Crystal record: TaRhAuZn (I-4m2)

TaRhAuZn was built from TaRhPtZn (I-4m2) by replacing Pt by Au.

Method
We optimised the atoms and lattice with plane-wave r2SCAN in VASP, keeping the symmetry. We then ran RPA@r2SCAN (VASP) on the result. For comparison we relaxed it with the machine-learned potential PET-OMat-S.

Computing times, on virtual CPUs of a shared AMD EPYC server
Method | k-points | One run
r2SCAN (VASP) | 14×14×14 | not given
r2SCAN (GPAW) | 14×14×14 | 13 min on 8 CPUs
OFR2 (VASP) | 14×14×14 | not given
SCAN (VASP) | 14×14×14 | not given
RPA@r2SCAN (VASP) | n/a | not given
PET-OMat-S | n/a | under 1 s on 1 CPU
PBEsol+DMFT (w2dynamics) | 16×16×16 | not given
One run is the wall time to compute the 4-atom cell from scratch, at fixed geometry with those k-points, plus any analysis of its bands, orbitals and charges, which differs between methods. The RPA's time for a cell covers about twenty starts of its program, on the primitive cell and several k-meshes, which count as one run. DMFT's k-points and times are for primitive cells, which can have fewer atoms, and one run covers its bands and all the iterations of its loop.

The RPA's numerical error is about 5 meV per atom in a crystal with a clear gap and 15 in one without, or at times three times that, so it doesn't resolve smaller differences. The Fermi velocity is from interpolated bands, which at times puts it 10 to 20% too low. The density of states is a broadened average over interpolated bands, and can be 20% or more from the value at the Fermi level itself.

Structure
data_TaRhAuZn
_symmetry_space_group_name_H-M 'I-4m2'
_symmetry_Int_Tables_number 119
_cell_length_a 3.977
_cell_length_b 3.977
_cell_length_c 7.798
_cell_angle_alpha 90
_cell_angle_beta 90
_cell_angle_gamma 90
loop_
_atom_site_label
_atom_site_fract_x
_atom_site_fract_y
_atom_site_fract_z
Zn1 0 0 0.5
Rh1 0.5 0 0.25
Ta1 0 0 0
Au1 0 0.5 0.25

Stability
At 0 K, PET-OMat-S finds no imaginary vibration in a supercell of 32 atoms.

Properties
Formation energy (eV/atom): r2SCAN gives −0.231, RPA@r2SCAN gives −0.217, PET-OMat-S gives −0.235
Volume per atom (Å³): r2SCAN gives 15.42, PET-OMat-S gives 15.75
Bulk modulus (GPa): PET-OMat-S gives 173
Density of states at E_F (states/eV per atom): r2SCAN gives 0.93
Mean Fermi velocity (10⁵ m/s): r2SCAN gives 2.4

It has no band gap in r2SCAN, and the states at the Fermi level are mainly Ta d and Rh d. Dynamical mean-field theory (PBEsol+DMFT in w2dynamics; U = 4.5 eV and J = 0.67 eV on Rh d) describes the paramagnet at 600 K. Such results depend on U and J. The paramagnet is a Fermi liquid. It has a mass enhancement of 1.0 and no large unscreened d moment.